Relaxed structures: SrBrI

In SrBrI, a fraction x of the Br atoms was replaced by Cl. Every composition used one cell of 12 atoms with 4 of these sites, and the atoms and the lattice relaxed.

SrBrI (C2/m), relaxed in rVV10 (our DFT code):
{"group": "C2/m", "cell": {"a": 15.023, "b": 4.679, "c": 8.043, "beta": 119.65}, "sites": [["Br", "4i", 0.1326, 0, 0.8009], ["I", "4i", 0.1067, 0.5, 0.2904], ["Sr", "4i", 0.2475, 0, 0.2405]]}

SrBrI (started in C2/m), relaxed in BEEF-vdW (VASP):
{"group": "P-1", "cell": {"a": 4.768, "b": 8.217, "c": 8.286, "alpha": 116.55, "beta": 106.71, "gamma": 90.0}, "sites": [["Br", "2i", 0.1409, 0.8145, 0.2818], ["I", "2i", 0.3822, 0.6998, 0.7647], ["Sr", "2i", 0.2498, 0.2428, 0.4997]]}

Sr4Br3ClI4 (P1), relaxed in r2SCAN+rVV10 (our DFT code):
12
Lattice="7.4668 -2.3208 -0.2654 3.9692 2.333 6.9045 -3.5047 -4.6527 7.1656" pbc="T T T"
Br 4.771 -2.326 1.174
I 3.332 -4.625 4.817
I 3.375 -0.025 4.833
Sr 8.557 -0.018 5.04
Sr 1.037 -2.295 5.289
Cl 6.84 -2.302 5.566
Br 1.262 -2.323 8.329
Sr 6.81 -2.314 8.467
Sr -0.637 -4.652 8.766
I 4.552 -4.653 8.967
I 4.547 0.021 8.951
Br 3.14 -2.331 12.63

Sr2BrClI2 (Cm), relaxed in rVV10 (our DFT code):
{"group": "Cm", "cell": {"a": 14.587, "b": 4.667, "c": 7.956, "beta": 117.87}, "sites": [["Br", "2a", 0.1337, 0, 0.8083], ["Cl", "2a", 0.3532, 0.5, 0.1785], ["I", "2a", 0.1061, 0.5, 0.2985], ["I", "2a", 0.3982, 0, 0.7071], ["Sr", "2a", 0.2535, 0, 0.2432], ["Sr", "2a", 0.2554, 0.5, 0.7644]]}

Sr2BrClI2 (started in Cm), relaxed in BEEF-vdW (VASP):
12
Lattice="7.6707 -2.3692 -0.0668 4.273 2.3692 7.3087 -3.3975 -4.7377 7.3753" pbc="T T T"
Br 4.905 -2.369 1.252
I 3.541 -4.738 5.018
I 3.541 0 5.018
Sr 1.198 -2.369 5.545
Sr 8.869 0 5.478
Cl 7.191 -2.369 6.074
Br 1.507 -2.369 8.627
Sr 7.251 -2.369 9.028
Sr -0.42 -4.738 9.095
I 4.95 -4.738 9.559
I 4.95 0 9.559
Cl 3.794 -2.368 13.45

Sr2BrClI2 (started in Cm), relaxed in r2SCAN+rVV10 (our DFT code):
12
Lattice="7.3523 -2.3258 -0.2091 3.9549 2.3196 6.9627 -3.3933 -4.6454 7.1737" pbc="T T T"
Br 4.715 -2.323 1.177
I 3.36 -4.647 4.839
I 3.358 -0.001 4.838
Sr 8.396 -0.005 5.111
Sr 1.046 -2.324 5.321
Cl 6.741 -2.328 5.662
Br 1.32 -2.323 8.35
Sr 6.771 -2.327 8.561
Sr -0.579 -4.647 8.771
I 4.504 -0.005 9.049
I 4.506 -4.651 9.05
Cl 3.346 -2.328 12.834

SrClI (C2/m), relaxed in rVV10 (our DFT code):
{"group": "C2/m", "cell": {"a": 11.499, "b": 4.777, "c": 8.157, "beta": 103.11}, "sites": [["Cl", "4i", 0.1302, 0, 0.9135], ["I", "4i", 0.1143, 0.5, 0.3389], ["Sr", "4i", 0.1997, 0.5, 0.7617]]}

SrClI (C2/m), relaxed in BEEF-vdW (VASP):
{"group": "C2/m", "cell": {"a": 11.904, "b": 4.866, "c": 8.328, "beta": 103.28}, "sites": [["Cl", "4i", 0.1363, 0, 0.908], ["I", "4i", 0.1148, 0.5, 0.3438], ["Sr", "4i", 0.2054, 0.5, 0.7617]]}
